WMoCB (P-3m1)

This crystal was built from WMoCN (P-3m1; itself made from MoN by substitution) by replacing N by B.

How was it computed?
The DFT code relaxed the cell in PBEsol, with the DFT code's soft PAW datasets, plane waves to 420 eV, Gaussian smearing of 0.1 eV. A copy was also relaxed with the machine-learned potential PET-MAD-S 1.6.

Computing times, on virtual CPUs of a shared Intel Xeon (Granite Rapids) server
Method | k-points | One run
PBEsol | 16×16×4 | 44 s on 1 CPU
r2SCAN | 16×16×4 | 30 s on 1 CPU
PET-MAD-S 1.6 | n/a | under 1 s on 1 CPU
One run is the wall time to compute the 8-atom cell from scratch, at fixed geometry with those k-points, plus any analysis of its bands, orbitals and charges, which differs between methods.

The density of states is a broadened average over interpolated bands, and can be 20% or more from the value at the Fermi level itself. The formation energy's elemental references include diamond-cubic C.

What does the calculation predict?
Property | Method and value
Formation energy (eV/atom) | PBEsol gives −0.041
Volume per atom (Å³) | PBEsol gives 10.77, PET-MAD-S 1.6 gives 10.96
Bulk modulus (GPa) | PBEsol gives 333, PET-MAD-S 1.6 gives 283
Density of states at E_F (states/eV per atom) | PBEsol gives 0.49
Shear modulus (GPa) | PBEsol gives 172, PET-MAD-S 1.6 gives 193

It has no band gap in PBEsol, and the states at the Fermi level are mainly W d and Mo d.

What is known of its stability?
At 0 K, PET-MAD-S 1.6 finds no imaginary vibration in a supercell of 32 atoms.

Where are the atoms?
The crystal is trigonal (P-3m1). Its primitive cell in extended XYZ format, in Å:
8
Lattice="0 2.523 -1.4567 0 -2.523 -1.4567 -11.7241 0 0" pbc="T T T"
C -7.31 -0.841 -1.457
C -4.414 0.841 -1.457
B -1.497 0.841 -1.457
B -10.227 -0.841 -1.457
Mo -8.675 0 0
Mo -3.049 0 0
W -5.862 0 0
W 0 0 0